SrMgAuAg (R3m)

The starting structure is a calculated one from the Alexandria database (agm005212240).

How was it computed?
We optimised the atoms and lattice with plane-wave r2SCAN in our DFT code, keeping the symmetry. We then ran the hybrid HSE06 (our DFT code) on the result. For comparison we relaxed it with PBEsol (our DFT code) and the machine-learned potential PET-OMAD-S.

Computing times, on virtual CPUs of a shared AMD EPYC server
Method | k-points | One run
r2SCAN (our DFT code) | 10×10×10 | 1.7 min on 1 CPU
r2SCAN (VASP) | 10×10×10 | not given
PBEsol (our DFT code) | 10×10×10 | 48 s on 1 CPU
v2-sregTM (VASP) | 10×10×10 | not given
r2SCAN+SOC (our DFT code) | 10×10×10 | 2.6 min on 1 CPU
HSE06 (our DFT code) | 10×10×10 | 1.8 min on 12 CPUs
PET-OMAD-S | n/a | under 1 s on 1 CPU
One run is the wall time to compute the 4-atom cell from scratch, at fixed geometry with those k-points, plus any analysis of its bands, orbitals and charges, which differs between methods.

The Fermi velocity is from interpolated bands, which at times puts it 10 to 20% too low. HSE06 tends to make a metal's bands too wide and its moments too large, so a GGA is often nearer to measurement. The density of states is a broadened average over interpolated bands, and can be 20% or more from the value at the Fermi level itself.

Where are the atoms?
The crystal is trigonal (R3m). Its primitive cell in JSON:
{"lattice_angstrom": [[-2.3542, -4.0776, 0.0], [2.3542, -4.0776, 0.0], [-2.3542, 1.3592, 5.2921]], "species": ["Mg", "Sr", "Ag", "Au"], "fractional": [[0.4936, 0.0127, 0.5191], [0.9998, 0.0004, 0.0005], [0.2028, 0.5944, 0.3915], [0.7974, 0.4052, 0.6078]]}

What does the calculation predict?
Property | Method and value
Formation energy (eV/atom) | r2SCAN gives −0.486, PBEsol gives −0.455, PET-OMAD-S gives −0.445
Volume per atom (Å³) | r2SCAN gives 25.40, PBEsol gives 24.62, PET-OMAD-S gives 24.54
Bulk modulus (GPa) | PBEsol gives 44, PET-OMAD-S gives 41
Density of states at E_F (states/eV per atom) | r2SCAN gives 0.43, HSE06 gives 0.39, PBEsol gives 0.45
Shear modulus (GPa) | PBEsol gives 22, PET-OMAD-S gives 22
Debye temperature from elasticity (K) | PBEsol gives 201, PET-OMAD-S gives 203
Highest phonon at Γ (cm⁻¹) | PBEsol gives 262, PET-OMAD-S gives 258
Mean Fermi velocity (10⁵ m/s) | r2SCAN gives 7.8, HSE06 gives 8.8, PBEsol gives 7.4

It has no band gap in r2SCAN. It has none in HSE06 either.

What is known of its stability?
At 0 K, PBEsol finds no imaginary vibration at the zone centre.